Relaxed structures: NbPt2

Biaxial strain was applied to NbPt2 in the (001) plane. Positive strain is tensile. The atoms and the rest of the lattice relaxed, so that the only stress is the imposed one.

NbPt2 (Immm), relaxed in rVV10 (VASP):
{"group": "Immm", "cell": {"a": 2.861, "b": 4.026, "c": 8.657}, "sites": [["Nb", "2a", 0, 0, 0], ["Pt", "4i", 0, 0, 0.3362]]}

NbPt2 (Immm), relaxed in SOGGA11 (VASP):
{"group": "Immm", "cell": {"a": 2.795, "b": 3.967, "c": 8.504}, "sites": [["Nb", "2a", 0, 0, 0], ["Pt", "4i", 0, 0, 0.3355]]}

NbPt2 (Immm), -1.6% biaxial strain in the (001) plane, relaxed in r2SCAN (our DFT code):
{"group": "Immm", "cell": {"a": 2.762, "b": 3.907, "c": 8.637}, "sites": [["Nb", "2a", 0, 0, 0], ["Pt", "4i", 0, 0, 0.3365]]}

NbPt2 (Immm), -1.6% biaxial strain in the (001) plane, relaxed in PBEsol (our DFT code):
{"group": "Immm", "cell": {"a": 2.744, "b": 3.891, "c": 8.567}, "sites": [["Nb", "2a", 0, 0, 0], ["Pt", "4i", 0, 0, 0.3362]]}

NbPt2 (Immm), -1.6% biaxial strain in the (001) plane, relaxed in rVV10 (VASP):
{"group": "Immm", "cell": {"a": 2.815, "b": 3.961, "c": 8.777}, "sites": [["Nb", "2a", 0, 0, 0], ["Pt", "4i", 0, 0, 0.337]]}

NbPt2 (Immm), -1.6% biaxial strain in the (001) plane, relaxed in SOGGA11 (VASP):
{"group": "Immm", "cell": {"a": 2.75, "b": 3.904, "c": 8.626}, "sites": [["Nb", "2a", 0, 0, 0], ["Pt", "4i", 0, 0, 0.3363]]}

NbPt2 (Immm), -1.6% biaxial strain in the (001) plane, relaxed in r2SCAN+SOC (our DFT code):
{"group": "Immm", "cell": {"a": 2.759, "b": 3.906, "c": 8.631}, "sites": [["Nb", "2a", 0, 0, 0], ["Pt", "4i", 0, 0, 0.3363]]}

NbPt2 (Immm), -1.6% biaxial strain in the (001) plane, relaxed in HSE06 (our DFT code):
{"group": "Immm", "cell": {"a": 2.74, "b": 3.906, "c": 8.602}, "sites": [["Nb", "2a", 0, 0, 0], ["Pt", "4i", 0, 0, 0.3365]]}

NbPt2 (Immm), -0.8% biaxial strain in the (001) plane, relaxed in r2SCAN (our DFT code):
{"group": "Immm", "cell": {"a": 2.784, "b": 3.938, "c": 8.575}, "sites": [["Nb", "2a", 0, 0, 0], ["Pt", "4i", 0, 0, 0.3361]]}

NbPt2 (Immm), -0.8% biaxial strain in the (001) plane, relaxed in PBEsol (our DFT code):
{"group": "Immm", "cell": {"a": 2.766, "b": 3.922, "c": 8.509}, "sites": [["Nb", "2a", 0, 0, 0], ["Pt", "4i", 0, 0, 0.3359]]}

NbPt2 (Immm), -0.8% biaxial strain in the (001) plane, relaxed in rVV10 (VASP):
{"group": "Immm", "cell": {"a": 2.838, "b": 3.994, "c": 8.714}, "sites": [["Nb", "2a", 0, 0, 0], ["Pt", "4i", 0, 0, 0.3366]]}

NbPt2 (Immm), -0.8% biaxial strain in the (001) plane, relaxed in SOGGA11 (VASP):
{"group": "Immm", "cell": {"a": 2.773, "b": 3.936, "c": 8.562}, "sites": [["Nb", "2a", 0, 0, 0], ["Pt", "4i", 0, 0, 0.3359]]}

NbPt2 (Immm), -0.8% biaxial strain in the (001) plane, relaxed in r2SCAN+SOC (our DFT code):
{"group": "Immm", "cell": {"a": 2.782, "b": 3.937, "c": 8.57}, "sites": [["Nb", "2a", 0, 0, 0], ["Pt", "4i", 0, 0, 0.3359]]}

NbPt2 (Immm), -0.8% biaxial strain in the (001) plane, relaxed in HSE06 (our DFT code):
{"group": "Immm", "cell": {"a": 2.762, "b": 3.938, "c": 8.541}, "sites": [["Nb", "2a", 0, 0, 0], ["Pt", "4i", 0, 0, 0.3361]]}

NbPt2 (Immm), +0.8% biaxial strain in the (001) plane, relaxed in r2SCAN (our DFT code):
{"group": "Immm", "cell": {"a": 2.829, "b": 4.002, "c": 8.466}, "sites": [["Nb", "2a", 0, 0, 0], ["Pt", "4i", 0, 0, 0.3352]]}

NbPt2 (Immm), +0.8% biaxial strain in the (001) plane, relaxed in PBEsol (our DFT code):
{"group": "Immm", "cell": {"a": 2.811, "b": 3.986, "c": 8.407}, "sites": [["Nb", "2a", 0, 0, 0], ["Pt", "4i", 0, 0, 0.3351]]}

NbPt2 (Immm), +0.8% biaxial strain in the (001) plane, relaxed in rVV10 (VASP):
{"group": "Immm", "cell": {"a": 2.884, "b": 4.058, "c": 8.604}, "sites": [["Nb", "2a", 0, 0, 0], ["Pt", "4i", 0, 0, 0.3357]]}

NbPt2 (Immm), +0.8% biaxial strain in the (001) plane, relaxed in SOGGA11 (VASP):
{"group": "Immm", "cell": {"a": 2.817, "b": 3.999, "c": 8.45}, "sites": [["Nb", "2a", 0, 0, 0], ["Pt", "4i", 0, 0, 0.335]]}

NbPt2 (Immm), +0.8% biaxial strain in the (001) plane, relaxed in r2SCAN+SOC (our DFT code):
{"group": "Immm", "cell": {"a": 2.827, "b": 4.001, "c": 8.461}, "sites": [["Nb", "2a", 0, 0, 0], ["Pt", "4i", 0, 0, 0.3351]]}

NbPt2 (Immm), +0.8% biaxial strain in the (001) plane, relaxed in HSE06 (our DFT code):
{"group": "Immm", "cell": {"a": 2.807, "b": 4.001, "c": 8.434}, "sites": [["Nb", "2a", 0, 0, 0], ["Pt", "4i", 0, 0, 0.3351]]}

NbPt2 (Immm), +1.6% biaxial strain in the (001) plane, relaxed in r2SCAN (our DFT code):
{"group": "Immm", "cell": {"a": 2.852, "b": 4.034, "c": 8.417}, "sites": [["Nb", "2a", 0, 0, 0], ["Pt", "4i", 0, 0, 0.3347]]}

NbPt2 (Immm), +1.6% biaxial strain in the (001) plane, relaxed in PBEsol (our DFT code):
{"group": "Immm", "cell": {"a": 2.833, "b": 4.017, "c": 8.361}, "sites": [["Nb", "2a", 0, 0, 0], ["Pt", "4i", 0, 0, 0.3347]]}

NbPt2 (Immm), +1.6% biaxial strain in the (001) plane, relaxed in rVV10 (VASP):
{"group": "Immm", "cell": {"a": 2.907, "b": 4.09, "c": 8.555}, "sites": [["Nb", "2a", 0, 0, 0], ["Pt", "4i", 0, 0, 0.3353]]}

NbPt2 (Immm), +1.6% biaxial strain in the (001) plane, relaxed in SOGGA11 (VASP):
{"group": "Immm", "cell": {"a": 2.84, "b": 4.031, "c": 8.4}, "sites": [["Nb", "2a", 0, 0, 0], ["Pt", "4i", 0, 0, 0.3345]]}

NbPt2 (Immm), +1.6% biaxial strain in the (001) plane, relaxed in r2SCAN+SOC (our DFT code):
{"group": "Immm", "cell": {"a": 2.849, "b": 4.033, "c": 8.412}, "sites": [["Nb", "2a", 0, 0, 0], ["Pt", "4i", 0, 0, 0.3347]]}

NbPt2 (Immm), +1.6% biaxial strain in the (001) plane, relaxed in HSE06 (our DFT code):
{"group": "Immm", "cell": {"a": 2.829, "b": 4.033, "c": 8.386}, "sites": [["Nb", "2a", 0, 0, 0], ["Pt", "4i", 0, 0, 0.3346]]}

NbPt2 (Immm), +1.6% biaxial strain in the (001) plane, relaxed in optB88-vdW (CP2K):
{"group": "Immm", "cell": {"a": 2.873, "b": 4.064, "c": 8.467}, "sites": [["Nb", "2a", 0, 0, 0], ["Pt", "4i", 0, 0, 0.3349]]}

NbPt2 (Immm), +1.6% biaxial strain in the (001) plane, other dimensions held, relaxed in r2SCAN (our DFT code):
{"group": "Immm", "cell": {"a": 2.852, "b": 4.034, "c": 8.518}, "sites": [["Nb", "2a", 0, 0, 0], ["Pt", "4i", 0, 0, 0.3353]]}

NbPt2 (Immm), +1.6% biaxial strain in the (001) plane, other dimensions held, relaxed in PBEsol (our DFT code):
{"group": "Immm", "cell": {"a": 2.833, "b": 4.017, "c": 8.456}, "sites": [["Nb", "2a", 0, 0, 0], ["Pt", "4i", 0, 0, 0.3352]]}

NbPt2 (Immm), +1.6% biaxial strain in the (001) plane, other dimensions held, relaxed in rVV10 (VASP):
{"group": "Immm", "cell": {"a": 2.907, "b": 4.09, "c": 8.657}, "sites": [["Nb", "2a", 0, 0, 0], ["Pt", "4i", 0, 0, 0.3359]]}

NbPt2 (Immm), +1.6% biaxial strain in the (001) plane, other dimensions held, relaxed in SOGGA11 (VASP):
{"group": "Immm", "cell": {"a": 2.84, "b": 4.031, "c": 8.504}, "sites": [["Nb", "2a", 0, 0, 0], ["Pt", "4i", 0, 0, 0.3351]]}

NbPt2 (Immm), +1.6% biaxial strain in the (001) plane, other dimensions held, relaxed in r2SCAN+SOC (our DFT code):
{"group": "Immm", "cell": {"a": 2.849, "b": 4.033, "c": 8.513}, "sites": [["Nb", "2a", 0, 0, 0], ["Pt", "4i", 0, 0, 0.3352]]}

NbPt2 (Immm), +1.6% biaxial strain in the (001) plane, other dimensions held, relaxed in HSE06 (our DFT code):
{"group": "Immm", "cell": {"a": 2.829, "b": 4.033, "c": 8.485}, "sites": [["Nb", "2a", 0, 0, 0], ["Pt", "4i", 0, 0, 0.3352]]}
